Relaxed structures: HgMnO3

One point defect at a time was put into HgMnO3: Mn-on-Hg antisite; Mn interstitial; H interstitial. The perfect cell has 30 atoms. Its lattice was held, and the atoms relaxed.

A neutral Mn-on-Hg antisite in HgMnO3 (R-3), 30-atom cell, spin-polarized, relaxed in r2SCAN:
30
Lattice="2.569 1.4832 5.1543 -5.138 -2.9664 5.1543 0 -8.8993 0" pbc="T T T"
Mn 0 -5.96 0.056
O -0.553 -4.417 1.026
O -0.969 -1.769 1.057
Hg 0.028 0.009 1.996
Hg -2.558 -7.417 3.123
Hg -0.018 -2.984 3.105
O -1.544 -9.138 4.121
O 0.699 -7.471 4.091
O -1.601 -5.624 4.052
O 1.044 -4.692 4.083
O -1.993 -2.973 4.144
O 0.957 -1.236 4.107
Mn -2.575 -10.385 5.141
Mn 0.005 -5.936 5.058
Mn -2.579 -4.427 5.203
Mn 0.011 0.004 5.207
O -0.565 -7.374 6.162
O -3.597 -5.701 6.157
O 1.506 -5.688 6.212
O -0.979 -4.742 6.175
O -3.574 -9.209 6.261
O -3.059 -2.926 6.302
O -1.06 -1.182 6.278
Hg -2.57 -7.436 7.15
Hg -0.026 -2.952 7.123
Mn -2.561 -10.373 8.377
O -1.999 -5.988 9.233
O -1.665 -8.764 9.305
O -1.602 -3.059 9.262
Mn -2.569 -4.443 10.22

A neutral Mn-on-Hg antisite in HgMnO3 (R-3), 30-atom cell, spin-polarized, relaxed in PBEsol:
30
Lattice="2.5522 1.4735 5.1594 -5.1044 -2.947 5.1594 0 -8.841 0" pbc="T T T"
Mn -0.001 -5.923 0.055
O -0.555 -4.392 1.01
O -0.956 -1.754 1.046
Hg 0.04 0.016 2.026
Hg -2.542 -7.373 3.103
Hg -0.02 -2.964 3.083
O -1.532 -9.079 4.13
O 0.715 -7.423 4.098
O -1.591 -5.588 4.058
O 1.031 -4.661 4.09
O 0.952 -1.229 4.117
O -1.976 -2.951 4.157
Mn -0.002 -5.89 5.059
Mn -2.549 -1.475 5.147
Mn -2.565 -4.397 5.21
Mn 0.016 0.005 5.216
O -3.571 -5.67 6.145
O -3.556 -9.147 6.246
O -0.566 -7.325 6.153
O 1.495 -5.655 6.205
O -0.974 -4.707 6.17
O -3.036 -2.911 6.294
O -1.045 -1.168 6.27
Hg -2.558 -7.4 7.175
Hg -0.033 -2.926 7.156
Mn -2.543 -10.303 8.47
O -1.989 -5.95 9.241
O -1.665 -8.722 9.316
O -1.598 -3.022 9.273
Mn -2.555 -4.422 10.225

A neutral Mn interstitial in HgMnO3 (R-3), 30-atom cell, spin-polarized, relaxed in r2SCAN:
31
Lattice="2.569 1.4832 5.1543 -5.138 -2.9664 5.1543 0 -8.8993 0" pbc="T T T"
O -0.432 -4.454 1.061
O -0.958 -1.865 1.17
Hg -0.137 -8.811 1.977
Hg -2.393 -7.512 3.156
Hg -0.085 -2.927 3.273
O -1.585 -5.634 4.005
O 1.064 -4.674 3.983
O -2.125 -2.98 4.033
O 1.183 -1.288 4.021
O -1.538 -9.254 4.222
O 0.482 -7.443 4.207
Mn -2.596 -4.449 5.04
Mn -0.017 -5.877 5.08
Mn -2.622 -1.526 5.14
Mn -5.081 -5.945 5.218
Mn -0.057 -0.066 5.343
O 1.512 -5.574 6.111
O -1.047 -4.563 6.126
O -3.623 -9.255 6.205
O -3.49 -5.666 6.242
O -3.212 -3.051 6.205
O -0.533 -7.137 6.382
O -1.161 -1.291 6.37
Hg -2.554 -7.588 7.071
Hg 0.159 -2.901 7.058
Mn -2.498 -4.474 7.675
Hg -2.71 -10.307 8.383
O -1.569 -8.612 9.228
O -1.903 -5.892 9.229
O -1.592 -3.251 9.185
Mn -2.554 -7.403 10.271

A neutral H interstitial in HgMnO3 (R-3), 30-atom cell, spin-polarized, relaxed in r2SCAN:
31
Lattice="2.569 1.4832 5.1543 -5.138 -2.9664 5.1543 0 -8.8993 0" pbc="T T T"
Mn -0.02 -5.908 0.052
O -0.576 -4.441 1.077
O -0.952 -1.811 1.101
Hg -0.074 -8.823 1.953
Hg -2.622 -7.406 3.14
Hg -0.113 -2.942 3.206
O -1.346 -9.043 3.935
O 0.709 -7.422 4.127
O -1.564 -5.665 4.066
O 1.013 -4.649 4.088
O 1.035 -1.241 4.105
O -4.1 -4.732 4.166
O -2.114 -3.053 4.226
Mn -2.57 -10.252 5.016
Mn 0.037 -5.94 5.068
Mn -2.538 -4.579 5.229
Mn 0.067 0.021 5.167
O -3.618 -9.22 6.228
O -0.526 -7.394 6.154
O -3.543 -5.853 6.187
O 1.528 -5.656 6.189
O -0.941 -4.785 6.221
O -1.05 -1.189 6.164
O -3.055 -3.36 6.696
Hg -0.027 -2.92 7.111
Hg -2.536 -7.515 7.179
H -2.97 -3.953 7.465
Hg -2.445 -1.475 8.313
O -1.602 -8.537 9.185
O -2.03 -5.957 9.254
Mn -2.561 -4.49 10.296

A neutral H interstitial in HgMnO3 (R-3), 30-atom cell, spin-polarized, relaxed in PBEsol:
31
Lattice="2.5522 1.4735 5.1594 -5.1044 -2.947 5.1594 0 -8.841 0" pbc="T T T"
Mn -0.009 -5.871 0.041
O -0.574 -4.421 1.057
O -0.964 -1.804 1.085
Hg -0.08 -8.772 1.953
Hg -2.595 -7.329 3.099
Hg -0.125 -2.935 3.188
O -1.373 -9.001 3.949
O 0.683 -7.379 4.106
O -1.561 -5.606 4.08
O 1.018 -4.624 4.076
O 1.029 -1.24 4.102
O -4.072 -4.683 4.211
O -2.103 -3.01 4.284
Mn -2.533 -10.16 5.002
Mn 0.036 -5.899 5.05
Mn 0.063 0.016 5.163
Mn -2.525 -4.532 5.27
O -0.522 -7.346 6.13
O -3.578 -9.16 6.203
O -3.523 -5.817 6.197
O 1.532 -5.628 6.161
O -0.917 -4.75 6.219
O -1.045 -1.179 6.154
O -3.028 -3.362 6.768
Hg -2.507 -7.463 7.199
Hg -0.019 -2.886 7.158
H -2.997 -3.97 7.55
Hg -2.429 -1.469 8.307
O -1.573 -8.481 9.189
O -2.002 -5.912 9.265
Mn -2.543 -4.465 10.303
